Ba2MgCu3P4 (P-4m2)

This crystal was built from Ba2MgCu3Sb4 (P-4m2) by replacing Sb by P.

How was it computed?
PBEsol: plane-wave DFT (VASP), gave the structure
PET-OMAD-S: machine-learned potential, relaxed for itself
r2SCAN: meta-GGA DFT (VASP), relaxed for itself

Computing times, on virtual CPUs of a shared Intel Xeon server
Method | k-points | One run
PBEsol (VASP) | 6×6×3 | 2.7 min on 1 CPU
TASK (VASP) | 6×6×3 | 6.5 min on 2 CPUs
r2SCAN (VASP) | 6×6×3 | 2.7 min on 6 CPUs
PET-OMAD-S | n/a | under 1 s on 1 CPU
One run is the wall time to compute the 10-atom cell from scratch, at fixed geometry with those k-points, plus any analysis of its bands, orbitals and charges, which differs between methods.

The formation energy's elemental references include orthorhombic P. The density of states is a broadened average over interpolated bands, and can be 20% or more from the value at the Fermi level itself.

Where are the atoms?
The crystal is tetragonal (P-4m2). Its primitive cell in extended XYZ format, in Å:
10
Lattice="4.2996 0 0 0 4.2996 0 0 0 10.0023" pbc="T T T"
Mg 0 0 0
Cu 2.15 2.15 0
Cu 0 2.15 6.079
Cu 2.15 0 3.923
P 2.15 2.15 5.001
P 0 0 5.001
P 0 2.15 8.598
P 2.15 0 1.405
Ba 0 2.15 2.609
Ba 2.15 0 7.393

What is known of its stability?
At 0 K, PET-OMAD-S finds no imaginary vibration in a supercell of 40 atoms.

What does the calculation predict?
Method | Formation energy (eV/atom) | Volume per atom (Å³) | Bulk modulus (GPa) | Density of states within 0.4 eV of E_F (states/eV per atom)
PBEsol | −0.659 | 18.49 | n/a | 0.21
PET-OMAD-S | −0.643 | 18.47 | 74 | n/a
r2SCAN | n/a | 19.25 | n/a | 0.20

It has no band gap in PBEsol, and the states at the Fermi level are mainly Cu d and P p.